Relaxed structures: Al5NP4

One point defect at a time was put into Al5NP4: Al vacancy (next to 1 N); Al vacancy (next to 4 P); N-on-P antisite. The perfect cell has 30 atoms. Its lattice was held, and the atoms relaxed.

A neutral Al vacancy (next to 1 N) in Al5NP4 (I-4), 30-atom cell, spin-polarized, relaxed in HSE06 (VASP):
29
Lattice="0 8.2559 0 8.2559 0 0 4.128 -4.128 -7.8549" pbc="T T T"
P 9.971 3.323 -7.792
P 6.371 -3.175 -7.507
Al 9.014 1.389 -6.799
Al 4.264 -0.148 -6.664
Al 5.45 3.325 -6.267
Al 10.864 4.874 -6.289
P 6.181 -1.546 -5.944
P 10.761 0.769 -5.294
P 7.396 2.328 -5.255
P 9.002 -2.394 -5.162
N 4.033 4.085 -5.192
Al 4.857 5.561 -4.234
Al 3.336 2.643 -4.138
Al 8.246 4.094 -3.883
Al 9.686 -0.67 -3.731
Al 6.95 0.998 -3.452
N 8.283 0.036 -2.551
P 4.919 1.743 -2.607
P 6.518 5.02 -2.65
P 3.301 6.667 -2.647
P 1.727 3.252 -2.545
Al 7.513 6.826 -1.491
Al 8.971 1.454 -1.381
Al 4.086 0.124 -1.136
Al 5.508 3.521 -1.118
Al 2.767 4.909 -1.128
N 4.222 4.38 -0.185
P 7.286 2.381 -0.05
P 0.861 5.843 -0.041

A neutral Al vacancy (next to 1 N) in Al5NP4 (I-4), 30-atom cell, spin-polarized, relaxed in PBEsol (VASP):
29
Lattice="0 8.2594 0 8.2594 0 0 4.1297 -4.1297 -7.8612" pbc="T T T"
P 9.981 3.322 -7.79
P 6.389 -3.181 -7.515
Al 9.023 1.386 -6.796
Al 4.274 -0.137 -6.659
Al 5.446 3.332 -6.268
Al 10.845 4.889 -6.269
P 6.218 -1.539 -5.954
P 10.771 0.765 -5.287
P 7.402 2.333 -5.266
P 8.932 -2.359 -5.228
N 4.03 4.098 -5.193
Al 4.862 5.577 -4.24
Al 3.337 2.651 -4.137
Al 8.259 4.116 -3.902
Al 9.679 -0.698 -3.745
Al 6.952 0.988 -3.465
N 8.292 0.027 -2.555
P 4.923 1.743 -2.608
P 6.518 5.019 -2.649
P 3.303 6.662 -2.65
P 1.725 3.258 -2.544
Al 7.513 6.83 -1.495
Al 8.983 1.444 -1.389
Al 4.088 0.118 -1.132
Al 5.517 3.515 -1.109
Al 2.771 4.903 -1.124
N 4.218 4.357 -0.163
P 7.303 2.373 -0.043
P 0.865 5.853 -0.047

A neutral Al vacancy (next to 1 N) in Al5NP4 (I-4), 30-atom cell, spin-polarized, relaxed in r2SCAN (VASP):
29
Lattice="0 8.2637 0 8.2637 0 0 4.1318 -4.1318 -7.8585" pbc="T T T"
P 9.981 3.325 -7.797
P 6.378 -3.17 -7.513
Al 9.02 1.393 -6.803
Al 4.255 -0.134 -6.666
Al 5.462 3.333 -6.272
Al 10.874 4.877 -6.291
P 6.159 -1.53 -5.939
P 10.765 0.776 -5.292
P 7.404 2.331 -5.258
P 9.025 -2.402 -5.16
N 4.041 4.088 -5.193
Al 4.858 5.567 -4.227
Al 3.344 2.645 -4.135
Al 8.258 4.097 -3.887
Al 9.7 -0.676 -3.734
Al 6.952 0.974 -3.476
P 6.527 5.022 -2.653
N 8.291 0.033 -2.555
P 4.932 1.737 -2.613
P 3.305 6.674 -2.639
P 1.73 3.254 -2.547
Al 7.519 6.83 -1.492
Al 8.974 1.458 -1.385
Al 4.092 0.128 -1.134
Al 5.516 3.52 -1.12
Al 2.766 4.91 -1.127
N 4.227 4.38 -0.187
P 7.294 2.386 -0.047
P 0.862 5.853 -0.042

A neutral Al vacancy (next to 4 P) in Al5NP4 (I-4), 30-atom cell, spin-polarized, relaxed in HSE06 (VASP):
{"group": "I-4", "cell": {"a": 8.256, "c": 15.71}, "sites": [["Al", "4e", 0, 0, 0.1662], ["Al", "8g", 0.0812, 0.3224, 0.3479], ["Al", "8g", 0.0836, 0.325, 0.6797], ["Al", "8g", 0.0913, 0.327, 0.0141], ["N", "2d", 0, 0.5, 0.75], ["N", "4f", 0, 0.5, 0.0834], ["P", "8g", 0.0991, 0.7989, 0.5817], ["P", "8g", 0.0995, 0.7876, 0.9173], ["P", "8g", 0.1066, 0.789, 0.2489]]}

A neutral Al vacancy (next to 4 P) in Al5NP4 (I-4), 30-atom cell, spin-polarized, relaxed in PBEsol (VASP):
{"group": "I-4", "cell": {"a": 8.259, "c": 15.722}, "sites": [["Al", "4f", 0, 0.5, 0.0838], ["Al", "8g", 0.0811, 0.8243, 0.9292], ["Al", "8g", 0.0815, 0.8218, 0.5989], ["Al", "8g", 0.0934, 0.8278, 0.2635], ["N", "2a", 0, 0, 0], ["N", "4e", 0, 0, 0.3329], ["P", "8g", 0.0956, 0.3057, 0.8297], ["P", "8g", 0.0989, 0.2866, 0.1674], ["P", "8g", 0.1071, 0.2884, 0.4991]]}

A neutral Al vacancy (next to 4 P) in Al5NP4 (I-4), 30-atom cell, spin-polarized, relaxed in r2SCAN (VASP):
{"group": "I-4", "cell": {"a": 8.264, "c": 15.717}, "sites": [["Al", "4f", 0, 0.5, 0.0839], ["Al", "8g", 0.0815, 0.8224, 0.5978], ["Al", "8g", 0.0836, 0.825, 0.9296], ["Al", "8g", 0.091, 0.8269, 0.2639], ["N", "2a", 0, 0, 0], ["N", "4e", 0, 0, 0.3334], ["P", "8g", 0.0998, 0.288, 0.1673], ["P", "8g", 0.1, 0.2974, 0.8323], ["P", "8g", 0.1064, 0.2893, 0.499]]}

A neutral N-on-P antisite in Al5NP4 (I-4), 30-atom cell, relaxed in HSE06 (VASP):
30
Lattice="0 8.2559 0 8.2559 0 0 4.128 -4.128 -7.8549" pbc="T T T"
P 6.558 -3.325 -7.807
N 8.191 0.068 -7.792
P 4.995 1.78 -7.828
P 9.95 3.235 -7.805
Al 7.541 -1.442 -6.747
Al 4.082 0.025 -6.564
Al 8.711 1.571 -6.552
Al 11.021 4.788 -6.337
Al 5.825 3.277 -6.18
P 9.088 -2.516 -5.255
P 5.865 -0.757 -5.23
P 10.56 0.857 -5.23
N 7.394 2.397 -5.218
N 4.244 4.084 -5.221
Al 3.432 2.674 -4.127
Al 8.149 3.862 -4.128
Al 4.883 5.582 -4.129
Al 6.9 0.95 -3.902
Al 9.664 -0.765 -3.733
N 8.231 0.05 -2.68
P 1.68 3.248 -2.659
P 5.045 1.797 -2.64
P 6.591 4.931 -2.648
P 3.286 6.527 -2.636
Al 7.524 6.845 -1.558
Al 8.98 1.412 -1.505
Al 4.173 0.027 -1.336
Al 2.639 4.84 -1.112
Al 5.546 3.507 -1.041
P 7.397 2.39 -0.007

A neutral N-on-P antisite in Al5NP4 (I-4), 30-atom cell, relaxed in PBEsol (VASP):
30
Lattice="0 8.2594 0 8.2594 0 0 4.1297 -4.1297 -7.8612" pbc="T T T"
P 6.557 -3.329 -7.81
N 8.191 0.073 -7.795
P 4.994 1.79 -7.838
P 9.956 3.229 -7.807
Al 7.544 -1.443 -6.753
Al 4.082 0.027 -6.572
Al 8.703 1.572 -6.556
Al 11.032 4.785 -6.341
Al 5.83 3.276 -6.177
P 9.094 -2.519 -5.263
P 5.868 -0.754 -5.229
P 10.558 0.857 -5.234
N 7.395 2.395 -5.224
N 4.252 4.083 -5.227
Al 3.435 2.673 -4.133
Al 8.154 3.861 -4.134
Al 4.887 5.584 -4.134
Al 6.908 0.952 -3.903
Al 9.666 -0.768 -3.735
N 8.231 0.052 -2.686
P 1.683 3.251 -2.661
P 5.053 1.804 -2.641
P 6.599 4.932 -2.649
P 3.289 6.527 -2.64
Al 7.525 6.852 -1.564
Al 8.984 1.411 -1.508
Al 4.177 0.029 -1.337
Al 2.638 4.842 -1.111
Al 5.545 3.516 -1.035
P 7.398 2.387 -0.011

A neutral N-on-P antisite in Al5NP4 (I-4), 30-atom cell, relaxed in r2SCAN (VASP):
30
Lattice="0 8.2637 0 8.2637 0 0 4.1318 -4.1318 -7.8585" pbc="T T T"
P 6.566 -3.327 -7.812
N 8.2 0.067 -7.797
P 5.001 1.778 -7.831
P 9.958 3.239 -7.81
Al 7.548 -1.445 -6.748
Al 4.087 0.025 -6.565
Al 8.724 1.573 -6.556
Al 11.027 4.795 -6.341
Al 5.83 3.281 -6.186
P 9.096 -2.517 -5.257
P 5.87 -0.759 -5.232
P 10.572 0.858 -5.232
N 7.402 2.4 -5.219
N 4.246 4.089 -5.223
Al 3.433 2.675 -4.127
Al 8.157 3.869 -4.127
Al 4.887 5.589 -4.129
Al 6.904 0.949 -3.904
Al 9.675 -0.764 -3.736
N 8.24 0.05 -2.68
P 1.68 3.251 -2.66
P 5.047 1.794 -2.643
P 6.597 4.938 -2.649
P 3.288 6.534 -2.638
Al 7.532 6.849 -1.555
Al 8.988 1.416 -1.504
Al 4.175 0.025 -1.337
Al 2.641 4.845 -1.115
Al 5.553 3.506 -1.046
P 7.405 2.394 -0.005
